Crystal record: Ta4TiNbC2N4 (P3m1)

This crystal was built from Ta2NbCN2 (P3m1; itself made from TaN by substitution) by replacing 50% of the Nb by V in an ordered pattern, then replacing V by Ti.

How was it computed?
We optimised the atoms and lattice with plane-wave PBE in VASP, keeping the symmetry. For comparison we relaxed it with the machine-learned potential MACE-MPA-0.

Computing times, on virtual CPUs of a shared server
Method | k-points | One run
PBE (VASP) | 13×13×2 | 3.9 min on 6 CPUs
MACE-MPA-0 | n/a | under 1 s on 1 CPU
One run is the wall time to compute the 12-atom cell from scratch, at fixed geometry with those k-points, plus any analysis of its bands, orbitals and charges, which differs between methods.

The formation energy's elemental references include diamond-cubic C. The spins were started parallel, and another order may lie lower.

What does the calculation predict?
Property | PBE | MACE-MPA-0
Formation energy (eV/atom) | −0.889 | −0.825
Spin moment per atom (μB) | 0.05 | n/a
Volume per atom (Å³) | 11.01 | 10.91
Bulk modulus (GPa) | n/a | 309

It has no band gap in PBE, and the states at the Fermi level are mainly Ta d and Ti d.

What is known of its stability?
At 0 K, MACE-MPA-0 finds no imaginary vibration in a supercell of 48 atoms.

Where are the atoms?
data_Ta4TiNbC2N4
_symmetry_space_group_name_H-M 'P3m1'
_symmetry_Int_Tables_number 156
_cell_length_a 2.984
_cell_length_b 2.984
_cell_length_c 17.141
_cell_angle_alpha 90
_cell_angle_beta 90
_cell_angle_gamma 120
loop_
_atom_site_label
_atom_site_fract_x
_atom_site_fract_y
_atom_site_fract_z
C1 0 0 0.169
C2 0 0 0.6658
N1 0 0 0.0002
N2 0 0 0.4962
N3 0 0 0.3333
N4 0 0 0.8363
Ti1 0.3333 0.6667 0.2487
Nb1 0.3333 0.6667 0.7489
Ta1 0.3333 0.6667 0.0877
Ta2 0.3333 0.6667 0.583
Ta3 0.3333 0.6667 0.4131
Ta4 0.3333 0.6667 0.9179